BaCaZn2Pb2 (P-3m1)

This crystal was derived from BaCaZn2Sn2 (P-3m1) by replacing Sn by Ge, then replacing Ge by Pb.

How was it computed?
Our DFT code relaxed the cell in r2SCAN, with our DFT code's soft PAW datasets, plane waves to 500 eV, Gaussian smearing of 0.1 eV. A copy was also relaxed with the hybrid HSE06 (our DFT code), PBEsol (our DFT code) and the machine-learned potential PET-OMAD-S.

Computing times, on virtual CPUs of a shared Intel Xeon server
Method | k-points | One run
r2SCAN (our DFT code) | 10×10×4 | 87 s on 1 CPU
PBEsol (our DFT code) | 10×10×4 | 55 s on 1 CPU
LAK (VASP) | 10×10×4 | not given
HSEsol (our DFT code) | 8×8×3 | 66 s on 4 CPUs
HSE06 (our DFT code) | 8×8×3 | 58 s on 4 CPUs
PET-OMAD-S | n/a | under 1 s on 1 CPU
One run is the wall time to compute the 6-atom cell from scratch, at fixed geometry with those k-points, plus any analysis of its bands, orbitals and charges, which differs between methods.

HSE06 tends to make a metal's bands too wide and its moments too large, so a GGA is often nearer to measurement. The density of states is a broadened average over interpolated bands, and can be 20% or more from the value at the Fermi level itself.

What does the calculation predict?
Property | Method and value
Formation energy (eV/atom) | r2SCAN gives −0.518, HSE06 gives −0.477, PBEsol gives −0.420, PET-OMAD-S gives −0.405
Volume per atom (Å³) | r2SCAN gives 28.64, HSE06 gives 28.94, PBEsol gives 27.46, PET-OMAD-S gives 27.64
Bulk modulus (GPa) | HSE06 gives 35, PBEsol gives 39, PET-OMAD-S gives 34
Density of states at E_F (states/eV per atom) | r2SCAN gives 0.15, HSE06 gives 0.15, PBEsol gives 0.24
Shear modulus (GPa) | HSE06 gives 26, PET-OMAD-S gives 22
Debye temperature from elasticity (K) | HSE06 gives 207, PET-OMAD-S gives 192

It has no band gap in r2SCAN. It has none in HSEsol or HSE06 either. mBEEF in the program VASP has no result, as its relaxation didn't settle in 14 steps.

What is known of its stability?
At 0 K, r2SCAN finds no imaginary vibration at the zone centre.

Where are the atoms?
The crystal is trigonal (P-3m1). Its primitive cell in POSCAR format:
BaCaZn2Pb2
1.0
4.7717 0 0
-2.3858 4.1324 0
0 0 8.7148
Ca Zn Pb Ba
1 2 2 1
Direct
0 0 0.5
0.3333 0.6667 0.3214
0.6667 0.3333 0.6786
0.3333 0.6667 0.7306
0.6667 0.3333 0.2694
0 0 0